Relaxed structures: V4Ru3Co

In V4Ru3Co, every Ru atom was replaced by Ni, Os or Pt. Each began in the structure of V4Ru3Co, and the atoms and the lattice relaxed within its symmetry.

V4Ru3Co (P4/mmm), spin-polarized, relaxed in PBEsol (Quantum ESPRESSO):
{"group": "P4/mmm", "cell": {"a": 2.979, "c": 11.449}, "sites": [["Co", "1c", 0.5, 0.5, 0], ["Ru", "1d", 0.5, 0.5, 0.5], ["Ru", "2h", 0.5, 0.5, 0.2411], ["V", "2g", 0, 0, 0.1126], ["V", "2g", 0, 0, 0.3696]]}

V4Pt3Co (P4/mmm), held on the lattice of V4Ru3Co, spin-polarized, relaxed in PBEsol (Quantum ESPRESSO):
{"group": "P4/mmm", "cell": {"a": 2.979, "c": 11.449}, "sites": [["Co", "1c", 0.5, 0.5, 0], ["Pt", "1d", 0.5, 0.5, 0.5], ["Pt", "2h", 0.5, 0.5, 0.2314], ["V", "2g", 0, 0, 0.0982], ["V", "2g", 0, 0, 0.3633]]}
